Relaxed structures: CdHgS2

Hydrostatic pressure was applied to CdHgS2. The atoms and the lattice relaxed at each pressure.

CdHgS2 (P-4m2), relaxed in r2SCAN-L (VASP):
{"group": "P-4m2", "cell": {"a": 4.201, "c": 11.861}, "sites": [["Cd", "2g", 0, 0.5, 0.3772], ["Hg", "2g", 0, 0.5, 0.8729], ["S", "1b", 0.5, 0.5, 0], ["S", "1c", 0.5, 0.5, 0.5], ["S", "2e", 0, 0, 0.2547]]}

CdHgS2 (P-4m2), relaxed in optB88-vdW (SIESTA):
{"group": "P-4m2", "cell": {"a": 4.217, "c": 11.876}, "sites": [["Cd", "2g", 0, 0.5, 0.3768], ["Hg", "2g", 0, 0.5, 0.873], ["S", "1b", 0.5, 0.5, 0], ["S", "1c", 0.5, 0.5, 0.5], ["S", "2e", 0, 0, 0.2539]]}

CdHgS2 (P-4m2), at 2 GPa, relaxed in HSE06 (our DFT code):
{"group": "P-4m2", "cell": {"a": 4.136, "c": 11.661}, "sites": [["Cd", "2g", 0, 0.5, 0.3759], ["Hg", "2g", 0, 0.5, 0.8739], ["S", "1b", 0.5, 0.5, 0], ["S", "1c", 0.5, 0.5, 0.5], ["S", "2e", 0, 0, 0.2522]]}

CdHgS2 (P-4m2), at 2 GPa, relaxed in PBEsol (our DFT code):
{"group": "P-4m2", "cell": {"a": 4.1, "c": 11.55}, "sites": [["Cd", "2g", 0, 0.5, 0.3763], ["Hg", "2g", 0, 0.5, 0.8736], ["S", "1b", 0.5, 0.5, 0], ["S", "1c", 0.5, 0.5, 0.5], ["S", "2e", 0, 0, 0.253]]}

CdHgS2 (P-4m2), at 2 GPa, relaxed in r2SCAN (our DFT code):
{"group": "P-4m2", "cell": {"a": 4.136, "c": 11.652}, "sites": [["Cd", "2g", 0, 0.5, 0.3763], ["Hg", "2g", 0, 0.5, 0.8736], ["S", "1b", 0.5, 0.5, 0], ["S", "1c", 0.5, 0.5, 0.5], ["S", "2e", 0, 0, 0.253]]}

CdHgS2 (P-4m2), at 2 GPa, relaxed in r2SCAN-L (VASP):
{"group": "P-4m2", "cell": {"a": 4.157, "c": 11.723}, "sites": [["Cd", "2g", 0, 0.5, 0.3772], ["Hg", "2g", 0, 0.5, 0.8729], ["S", "1b", 0.5, 0.5, 0], ["S", "1c", 0.5, 0.5, 0.5], ["S", "2e", 0, 0, 0.2547]]}

CdHgS2 (P-4m2), at 2 GPa, relaxed in optB88-vdW (SIESTA):
{"group": "P-4m2", "cell": {"a": 4.175, "c": 11.732}, "sites": [["Cd", "2g", 0, 0.5, 0.3769], ["Hg", "2g", 0, 0.5, 0.8728], ["S", "1b", 0.5, 0.5, 0], ["S", "1c", 0.5, 0.5, 0.5], ["S", "2e", 0, 0, 0.2542]]}

CdHgS2 (P-4m2), at 4 GPa, relaxed in HSE06 (our DFT code):
{"group": "P-4m2", "cell": {"a": 4.099, "c": 11.548}, "sites": [["Cd", "2g", 0, 0.5, 0.376], ["Hg", "2g", 0, 0.5, 0.8739], ["S", "1b", 0.5, 0.5, 0], ["S", "1c", 0.5, 0.5, 0.5], ["S", "2e", 0, 0, 0.2523]]}

CdHgS2 (P-4m2), at 4 GPa, relaxed in PBEsol (our DFT code):
{"group": "P-4m2", "cell": {"a": 4.065, "c": 11.439}, "sites": [["Cd", "2g", 0, 0.5, 0.3764], ["Hg", "2g", 0, 0.5, 0.8735], ["S", "1b", 0.5, 0.5, 0], ["S", "1c", 0.5, 0.5, 0.5], ["S", "2e", 0, 0, 0.2531]]}

CdHgS2 (P-4m2), at 4 GPa, relaxed in r2SCAN (our DFT code):
{"group": "P-4m2", "cell": {"a": 4.1, "c": 11.536}, "sites": [["Cd", "2g", 0, 0.5, 0.3763], ["Hg", "2g", 0, 0.5, 0.8736], ["S", "1b", 0.5, 0.5, 0], ["S", "1c", 0.5, 0.5, 0.5], ["S", "2e", 0, 0, 0.253]]}

CdHgS2 (P-4m2), at 4 GPa, relaxed in r2SCAN-L (VASP):
{"group": "P-4m2", "cell": {"a": 4.12, "c": 11.59}, "sites": [["Cd", "2g", 0, 0.5, 0.377], ["Hg", "2g", 0, 0.5, 0.8728], ["S", "1b", 0.5, 0.5, 0], ["S", "1c", 0.5, 0.5, 0.5], ["S", "2e", 0, 0, 0.2546]]}

CdHgS2 (P-4m2), at 4 GPa, relaxed in optB88-vdW (SIESTA):
{"group": "P-4m2", "cell": {"a": 4.138, "c": 11.615}, "sites": [["Cd", "2g", 0, 0.5, 0.3769], ["Hg", "2g", 0, 0.5, 0.8728], ["S", "1b", 0.5, 0.5, 0], ["S", "1c", 0.5, 0.5, 0.5], ["S", "2e", 0, 0, 0.2542]]}

CdHgS2 (P-4m2), at 8 GPa, relaxed in HSE06 (our DFT code):
{"group": "P-4m2", "cell": {"a": 4.04, "c": 11.348}, "sites": [["Cd", "2g", 0, 0.5, 0.3761], ["Hg", "2g", 0, 0.5, 0.8737], ["S", "1b", 0.5, 0.5, 0], ["S", "1c", 0.5, 0.5, 0.5], ["S", "2e", 0, 0, 0.2525]]}

CdHgS2 (P-4m2), at 8 GPa, relaxed in PBEsol (our DFT code):
{"group": "P-4m2", "cell": {"a": 4.009, "c": 11.237}, "sites": [["Cd", "2g", 0, 0.5, 0.3765], ["Hg", "2g", 0, 0.5, 0.8734], ["S", "1b", 0.5, 0.5, 0], ["S", "1c", 0.5, 0.5, 0.5], ["S", "2e", 0, 0, 0.2533]]}

CdHgS2 (P-4m2), at 8 GPa, relaxed in r2SCAN (our DFT code):
{"group": "P-4m2", "cell": {"a": 4.044, "c": 11.319}, "sites": [["Cd", "2g", 0, 0.5, 0.3764], ["Hg", "2g", 0, 0.5, 0.8735], ["S", "1b", 0.5, 0.5, 0], ["S", "1c", 0.5, 0.5, 0.5], ["S", "2e", 0, 0, 0.2532]]}

CdHgS2 (P-4m2), at 8 GPa, relaxed in r2SCAN-L (VASP):
{"group": "P-4m2", "cell": {"a": 4.063, "c": 11.353}, "sites": [["Cd", "2g", 0, 0.5, 0.377], ["Hg", "2g", 0, 0.5, 0.8728], ["S", "1b", 0.5, 0.5, 0], ["S", "1c", 0.5, 0.5, 0.5], ["S", "2e", 0, 0, 0.2546]]}

CdHgS2 (P-4m2), at 8 GPa, relaxed in optB88-vdW (SIESTA):
{"group": "P-4m2", "cell": {"a": 4.084, "c": 11.369}, "sites": [["Cd", "2g", 0, 0.5, 0.3771], ["Hg", "2g", 0, 0.5, 0.8726], ["S", "1b", 0.5, 0.5, 0], ["S", "1c", 0.5, 0.5, 0.5], ["S", "2e", 0, 0, 0.2545]]}
